Relaxed structures: GaS

In GaS, every Ga atom was replaced by Al or In. Each began in the structure of GaS, and the atoms and the lattice relaxed within its symmetry.

GaS (Cmcm), relaxed in r2SCAN+D3(BJ) (VASP):
{"group": "Cmcm", "cell": {"a": 3.576, "b": 6.194, "c": 15.539}, "sites": [["Ga", "8f", 0, 0.3283, 0.1717], ["S", "8f", 0, 0.3383, 0.6028]]}

GaS (Cmcm), relaxed in LDA (SIESTA):
{"group": "Cmcm", "cell": {"a": 3.543, "b": 6.136, "c": 15.109}, "sites": [["Ga", "8f", 0, 0.3341, 0.1702], ["S", "8f", 0, 0.3326, 0.5971]]}

AlS (P63/mmc), relaxed in rev-vdW-DF2 (VASP):
{"group": "P6_3/mmc", "cell": {"a": 3.569, "c": 15.811}, "sites": [["Al", "4f", "1/3", "2/3", 0.1681], ["S", "4f", "1/3", "2/3", 0.6005]]}

AlS (P63/mmc), relaxed in r2SCAN+D3(BJ) (VASP):
{"group": "P6_3/mmc", "cell": {"a": 3.553, "c": 15.841}, "sites": [["Al", "4f", "1/3", "2/3", 0.1685], ["S", "4f", "1/3", "2/3", 0.6026]]}

AlS (P63/mmc), relaxed in LDA (SIESTA):
{"group": "P6_3/mmc", "cell": {"a": 3.513, "c": 15.564}, "sites": [["Al", "4f", "1/3", "2/3", 0.1675], ["S", "4f", "1/3", "2/3", 0.5974]]}

InS (P63/mmc), relaxed in rev-vdW-DF2 (VASP):
{"group": "P6_3/mmc", "cell": {"a": 3.893, "c": 16.307}, "sites": [["In", "4f", "1/3", "2/3", 0.164], ["S", "4f", "1/3", "2/3", 0.591]]}

InS (started in P63/mmc), relaxed in LDA (SIESTA):
{"group": "Cmcm", "cell": {"a": 3.834, "b": 6.641, "c": 15.74}, "sites": [["In", "8f", 0, 0.3333, 0.1626], ["S", "8f", 0, 0.3334, 0.5864]]}

AlS (Cmcm), held on the lattice of GaS, relaxed in rev-vdW-DF2 (VASP):
{"group": "Cmcm", "cell": {"a": 3.6, "b": 6.24, "c": 15.526}, "sites": [["Al", "8f", 0, 0.3332, 0.6668], ["S", "8f", 0, 0.3336, 0.0993]]}

AlS (Cmcm), held on the lattice of GaS, relaxed in r2SCAN+D3(BJ) (VASP):
{"group": "Cmcm", "cell": {"a": 3.578, "b": 6.196, "c": 15.539}, "sites": [["Al", "8f", 0, 0.3332, 0.1672], ["S", "8f", 0, 0.3334, 0.601]]}

AlS (started in Cmcm), held on the lattice of GaS, relaxed in LDA (SIESTA):
{"group": "P6_3/mmc", "cell": {"a": 3.542, "c": 15.111}, "sites": [["Al", "4f", "1/3", "2/3", 0.1655], ["S", "4f", "1/3", "2/3", 0.5948]]}
